Relaxed structures: Al2Cu

In Al2Cu, one Cu atom in 8 was replaced by Li, Pd or Ag. All runs used one cell of 24 atoms, in which the atoms and the lattice relaxed.

Li substituting for Cu in Al2Cu (I4/mcm), 1 in 8, relaxed in r2SCAN (VASP):
{"group": "I422", "cell": {"a": 8.497, "c": 9.611}, "sites": [["Al", "16k", 0.0879, 0.2491, 0.874], ["Al", "16k", 0.0931, 0.2527, 0.3732], ["Cu", "2a", 0, 0, 0], ["Cu", "4c", 0, 0.5, 0], ["Cu", "4d", 0, 0.5, 0.25], ["Cu", "4e", 0, 0, 0.255], ["Li", "2b", 0, 0, 0.5]]}

Li substituting for Cu in Al2Cu (I4/mcm), 1 in 8, relaxed in PBEsol (GPAW):
{"group": "I422", "cell": {"a": 8.523, "c": 9.673}, "sites": [["Al", "16k", 0.0885, 0.2494, 0.8741], ["Al", "16k", 0.0929, 0.2527, 0.3729], ["Cu", "2a", 0, 0, 0], ["Cu", "4c", 0, 0.5, 0], ["Cu", "4d", 0, 0.5, 0.25], ["Cu", "4e", 0, 0, 0.2541], ["Li", "2b", 0, 0, 0.5]]}

Pd substituting for Cu in Al2Cu (I4/mcm), 1 in 8, relaxed in r2SCAN (VASP):
{"group": "I422", "cell": {"a": 8.499, "c": 9.691}, "sites": [["Al", "16k", 0.0907, 0.2516, 0.3729], ["Al", "16k", 0.0908, 0.2514, 0.8758], ["Cu", "2a", 0, 0, 0], ["Cu", "4c", 0, 0.5, 0], ["Cu", "4d", 0, 0.5, 0.25], ["Cu", "4e", 0, 0, 0.2426], ["Pd", "2b", 0, 0, 0.5]]}

Ag substituting for Cu in Al2Cu (I4/mcm), 1 in 8, relaxed in r2SCAN (VASP):
{"group": "I422", "cell": {"a": 8.53, "c": 9.732}, "sites": [["Ag", "2b", 0, 0, 0.5], ["Al", "16k", 0.0898, 0.2507, 0.8759], ["Al", "16k", 0.0932, 0.2564, 0.3699], ["Cu", "2a", 0, 0, 0], ["Cu", "4c", 0, 0.5, 0], ["Cu", "4d", 0, 0.5, 0.25], ["Cu", "4e", 0, 0, 0.2439]]}

Ag substituting for Cu in Al2Cu (I4/mcm), 1 in 8, relaxed in PBEsol (GPAW):
{"group": "I422", "cell": {"a": 8.554, "c": 9.776}, "sites": [["Ag", "2b", 0, 0, 0.5], ["Al", "16k", 0.0905, 0.2508, 0.876], ["Al", "16k", 0.0931, 0.256, 0.37], ["Cu", "2a", 0, 0, 0], ["Cu", "4c", 0, 0.5, 0], ["Cu", "4d", 0, 0.5, 0.25], ["Cu", "4e", 0, 0, 0.2441]]}
